Monoclinic MnWSe4 from first principles

MnWSe4 was modelled from MgWO4 (P2/c) by replacing O by Se, then replacing Mg by Mn.

Method
The geometry is from PBEsol (VASP, 500 eV cutoff) under symmetry constraints. Single-point runs followed with the hybrid HSE06 (VASP) and r2SCAN (VASP). Values from the machine-learned potential PET-OMat-S follow a separate relaxation.

Computing times, on virtual CPUs of a shared Intel Xeon server
Method | k-points | One run
PBEsol (VASP) | 6×5×5 | not given
r2SCAN (VASP) | 6×5×5 | not given
HSE06 (VASP) | 3×3×3 | not given
PET-OMat-S | n/a | under 1 s on 1 CPU
PBEsol+DMFT (w2dynamics) | 6×6×6 | 19 min on 8 CPUs
One run is the wall time to compute the 12-atom cell from scratch, at fixed geometry with those k-points, plus any analysis of its bands, orbitals and charges, which differs between methods. DMFT's k-points and times are for primitive cells, which can have fewer atoms, and one run covers its bands and all the iterations of its loop.

The formation energy's elemental references include antiferromagnetic fcc Mn. The density of states is a broadened average over interpolated bands, and can be 20% or more from the value at the Fermi level itself. The spins were started parallel, and another order may lie lower.

Properties
Property | Method and value
Formation energy (eV/atom) | PBEsol gives −0.313, PET-OMat-S gives −0.270
Spin moment per atom (μB) | PBEsol gives 0.26, HSE06 gives 0.51, r2SCAN gives 0.46
Volume per atom (Å³) | PBEsol gives 18.38, PET-OMat-S gives 19.34
Density of states within 0.4 eV of E_F (states/eV per atom) | PBEsol gives 0.57, r2SCAN gives 0.48

It has no band gap in PBEsol, and the states at the Fermi level are mainly Mn d, Se p and W d. Dynamical mean-field theory (PBEsol+DMFT in w2dynamics; U = 6 eV and J = 0.76 eV on Mn d; a static U of 3 eV on Se p) describes the paramagnet at 600 K. Such results depend on U and J, and some true Mott insulators stay metals. The paramagnet is a metal whose quasiparticles are damped, so its mass enhancement is rough. It has a mass enhancement of 3.6 and unscreened d moments of up to 2.0 μB.

Stability
At 0 K, PET-OMat-S finds it unstable against strain.

Structure
{"space_group": "P2/c (No. 13)", "abc_angstrom": [5.421, 6.919, 5.88], "angles": [90, 90.76, 90], "sites": [["Se", "4g", 0.272, 0.1124, 0.0703], ["Se", "4g", 0.208, 0.6259, 0.073], ["Mn", "2e", 0, 0.1092, 0.75], ["W", "2f", 0.5, 0.3981, 0.25]]}